Relaxed structures: BaSrO2

The Sr and Ba atoms of BaSrO2 were arranged in different patterns on the sites that they share. All patterns used one cell of 16 atoms with 8 of these sites, and the atoms and the lattice relaxed.

BaSrO2 (Imma), P-1 order, relaxed in LDA (VASP):
{"group": "Imma", "cell": {"a": 7.478, "b": 10.587, "c": 7.494}, "sites": [["Ba", "4a", 0, 0, 0], ["Ba", "4c", 0.25, 0.25, 0.25], ["O", "4e", 0, 0.25, 0.5102], ["O", "4e", 0, 0.25, 0.9869], ["O", "8g", 0.25, 0.0059, 0.75], ["Sr", "4b", 0, 0, 0.5], ["Sr", "4d", 0.25, 0.25, 0.75]]}
